Crystal record: WTiSTe3 (P3m1)

This crystal was built from WMoSTe3 (P3m1; itself made from MoTe2 by substitution) by replacing Mo by Ti.

Method
Structure relaxed by rev-vdW-DF2 in the program VASP.

Computing times, on virtual CPUs of a shared server
Method | k-points | One run
rev-vdW-DF2 (VASP) | 13×13×3 | 2.7 min on 1 CPU
One run is the wall time to compute the 6-atom cell from scratch, at fixed geometry with those k-points, plus any analysis of its bands, orbitals and charges, which differs between methods.

The density of states is a broadened average over interpolated bands, and can be 20% or more from the value at the Fermi level itself. The formation energy's elemental references include the S8 molecule.

Properties
Formation energy (eV/atom): rev-vdW-DF2 gives −0.466
Volume per atom (Å³): rev-vdW-DF2 gives 23.90
Density of states at E_F (states/eV per atom): rev-vdW-DF2 gives 0.43

It has no band gap in rev-vdW-DF2, and the states at the Fermi level are mainly Ti d and Te p.

Structure
The crystal is trigonal (P3m1). Its primitive cell in JSON:
{"lattice_angstrom": [[3.4801, 0.0, 0.0], [-1.74, 3.0139, 0.0], [0.0, 0.0, 13.6721]], "species": ["S", "Ti", "Te", "Te", "Te", "W"], "fractional": [[0.6667, 0.3333, 0.3721], [0.6667, 0.3333, 0.7435], [0.3333, 0.6667, 0.6062], [0.6667, 0.3333, 0.1301], [0.3333, 0.6667, 0.8811], [0.3333, 0.6667, 0.267]]}